Relaxed structures: NbMoS4

In NbMoS4, one Nb atom in 4 was replaced by Sb, Ta or Bi. All runs used one cell of 24 atoms, in which the atoms and the lattice relaxed.

Sb substituting for Nb in NbMoS4 (Pmma), 1 in 4, relaxed in PBE+D3(BJ) (VASP):
{"group": "Amm2", "cell": {"a": 11.866, "b": 6.53, "c": 11.416}, "sites": [["Mo", "4d", 0, 0.2497, 0.417], ["Mo", "4e", 0.5, 0.246, 0.0821], ["Nb", "2a", 0, 0, 0.1646], ["Nb", "2a", 0, 0, 0.6644], ["Nb", "2b", 0.5, 0, 0.8378], ["S", "4c", 0.1283, 0, 0.8347], ["S", "4c", 0.1286, 0, 0.3347], ["S", "4c", 0.3682, 0, 0.1562], ["S", "4c", 0.372, 0, 0.6642], ["S", "8f", 0.1307, 0.2498, 0.5799], ["S", "8f", 0.3642, 0.2356, 0.9246], ["Sb", "2b", 0.5, 0, 0.3374]]}

Ta substituting for Nb in NbMoS4 (Pmma), 1 in 4, relaxed in PBE+D3(BJ) (VASP):
{"group": "Amm2", "cell": {"a": 11.882, "b": 6.462, "c": 11.206}, "sites": [["Mo", "4d", 0, 0.25, 0.4177], ["Mo", "4e", 0.5, 0.2491, 0.5827], ["Nb", "2a", 0, 0, 0.1654], ["Nb", "2a", 0, 0, 0.6655], ["Nb", "2b", 0.5, 0, 0.8339], ["S", "4c", 0.1297, 0, 0.3358], ["S", "4c", 0.1298, 0, 0.8359], ["S", "4c", 0.3696, 0, 0.6642], ["S", "4c", 0.3703, 0, 0.1644], ["S", "8f", 0.132, 0.25, 0.5811], ["S", "8f", 0.3681, 0.2497, 0.4188], ["Ta", "2b", 0.5, 0, 0.3347]]}

Bi substituting for Nb in NbMoS4 (Pmma), 1 in 4, relaxed in PBE+D3(BJ) (VASP):
{"group": "Amm2", "cell": {"a": 11.846, "b": 6.58, "c": 11.495}, "sites": [["Bi", "2b", 0.5, 0, 0.3358], ["Mo", "4d", 0, 0.2497, 0.4174], ["Mo", "4e", 0.5, 0.2429, 0.0809], ["Nb", "2a", 0, 0, 0.1652], ["Nb", "2a", 0, 0, 0.6648], ["Nb", "2b", 0.5, 0, 0.8393], ["S", "4c", 0.1277, 0, 0.8352], ["S", "4c", 0.1283, 0, 0.3352], ["S", "4c", 0.3654, 0, 0.1502], ["S", "4c", 0.373, 0, 0.6637], ["S", "8f", 0.1301, 0.2498, 0.5804], ["S", "8f", 0.3615, 0.2274, 0.927]]}
